Magnetic moments of Mg3Mn3CrO8 (C2/m)

The starting structure is that of Mg3Ni3MnO8 (R-3m), with Mn replaced by Cr, and Ni replaced by Mn.

Method
VASP relaxed the atoms and the lattice in PBE+U, with PBE PAW potentials (O, Mg, Cr_pv, Mn_pv), a 520 eV cutoff, Gaussian smearing of 0.05 eV, U = 3.7 eV on Cr d, U = 3.9 eV on Mn d and 5×5×5 k-points along the computed cell's own vectors. r2SCAN was run once at that geometry, with no U, from the same starting spins. Its potential for Cr has the 3p shell in the core. The spins are collinear and spin–orbit coupling is left out, so no moment has an orbital part. An atom's moment is the part within a sphere round it, so the atoms' moments needn't add up to the cell's. In a test, such moments on V to Ni lay typically 0.2 to 0.4 μB from measured ordered moments. In a test, a search of spin orders like the one below ended with antiparallel spins for three in four known antiferromagnets, and with parallel ones for seven in eight ferromagnets.

Computing times, on virtual CPUs of a shared Intel Xeon server
Method | k-points | Work | Runs | Total CPU time
PBE+U (VASP) | 5×5×5 | 1 cell of 15 atoms, relaxed | 14 | 2.1 h
r2SCAN (VASP) | 5×5×5 | 1 cell of 15 atoms, fixed geometry | 1 | 44 min
A total includes any relaxation, mostly from another method's geometry, and further runs for band edges, spin states, other properties or references, whose cells and meshes can differ.

A machine-learned potential finds that the relaxed structure, once disturbed, distorts and gains about 12 meV per atom or more. In a metal, r2SCAN tends to overstate moments. The PBE+U formation energy is against the pure elements, each relaxed by the same method but with no U on Cr or Mn. It includes the fitted corrections of Wang et al. (2021) that the Materials Project uses: −0.687 eV for each O, −1.999 eV for each Cr and −1.668 eV for each Mn. In a test on known compounds, such values lay typically 0.05 eV per atom from measured enthalpies, and over 0.18 in one case of ten. It doesn't show whether the crystal is stable against other compounds.

Results
Net spin moment of the 15-atom cell: PBE+U gives 1.17 μB, r2SCAN gives 1.34 μB
Formation energy: PBE+U gives −2.440 eV/atom
Volume: PBE+U gives 10.72 Å³ per atom

In PBE+U the state given has antiparallel spins that don't cancel, and no gap or one of under 0.1 eV. Its spins started with sizes of 4 μB on Cr and 5 μB on Mn. The crystal was first relaxed from a start with parallel spins, and two other patterns of signs were then tried at that geometry. The lower lay 25 meV per atom of Cr or Mn below the first state, so it was relaxed in its turn and is the one given. The first had parallel spins, with a net moment of 17.00 μB for this cell. An order that wasn't tried may lie lower. The relaxation kept the symmetry of the atoms and their starting spins. Any distortions of under 0.02 Å were then averaged out. The crystal started in the space group R-3m and ended in C2/m. That change may belong to this one state at 0 K, and need not be seen in a sample.

Structure
The crystal is monoclinic, C2/m (No. 12), with a = 10.462 Å, b = 6.131 Å, c = 6.196 Å, β = 126.0°. These and the sites are of the conventional cell, and the computed one has 15 atoms.

Element | Site | Position | Spin moment in PBE+U (μB) | Spin moment in r2SCAN (μB)
O | 4i | 0.2549, 0, 0.7378 | 0.04 | 0.06
O | 4i | 0.2375, 0, 0.2367 | −0.01 | 0.03
O | 8j | 0.4969, 0.2635, 0.2237 | −0.04 | −0.03
Mg | 2b | 0, 1/2, 0 | −0.01 | −0.01
Mg | 4f | 1/4, 1/4, 1/2 | 0.01 | 0.01
Cr | 2a | 0, 0, 0 | −2.90 | −2.82
Mn | 2c | 0, 0, 1/2 | −4.56 | −4.42
Mn | 4e | 1/4, 1/4, 0 | 4.35 | 4.22